Zr2PdPtSi4 (Pm)

This crystal was built from ZrPtSi2 (Pmn21; itself made from PtSi by substitution) by making a 1 + 1 superlattice of Pt and Pd (001) planes (on the ordered crystal's own axes).

Method
We optimised the atoms and lattice with plane-wave PBEsol in VASP, keeping the symmetry. We then ran LAK (VASP) on the result. For comparison we relaxed it with the machine-learned potential PET-OMAD-S.

Computing times, on virtual CPUs of a shared server
Method | k-points | One run
PBEsol (VASP) | 10×8×7 | 3.4 min on 4 CPUs
LAK (VASP) | 10×8×7 | 6.4 min on 8 CPUs
PET-OMAD-S | n/a | under 1 s on 1 CPU
One run is the wall time to compute the 8-atom cell from scratch, at fixed geometry with those k-points, plus any analysis of its bands, orbitals and charges, which differs between methods.

The density of states is a broadened average over interpolated bands, and can be 20% or more from the value at the Fermi level itself. The k-mesh alone can make changes of about 3% in the density of states, so its trend here is hardly resolved.

Properties
Formation energy (eV/atom): PBEsol gives −0.769, PET-OMAD-S gives −0.774
Volume per atom (Å³): PBEsol gives 15.43, PET-OMAD-S gives 15.41
Bulk modulus (GPa): PET-OMAD-S gives 156
Density of states within 0.4 eV of E_F (states/eV per atom): PBEsol gives 0.33, LAK gives 0.29

It has no band gap in PBEsol.

Stability
At 0 K, PET-OMAD-S finds no imaginary vibration in a supercell of 64 atoms.

Structure
The crystal is monoclinic (Pm). Its primitive cell in extended XYZ format, in Å:
8
Lattice="-4.034 0 0 0 0.0054 -5.2811 0 -5.7945 0.0057" pbc="T T T"
Si -2.017 -4.438 -0.748
Si 0 -3.79 -4.551
Si -2.017 -2.012 -1.905
Si 0 -1.341 -3.369
Zr -2.017 -5.265 -3.357
Zr 0 -0.523 -0.716
Pd 0 -3.483 -1.915
Pt -2.017 -2.305 -4.54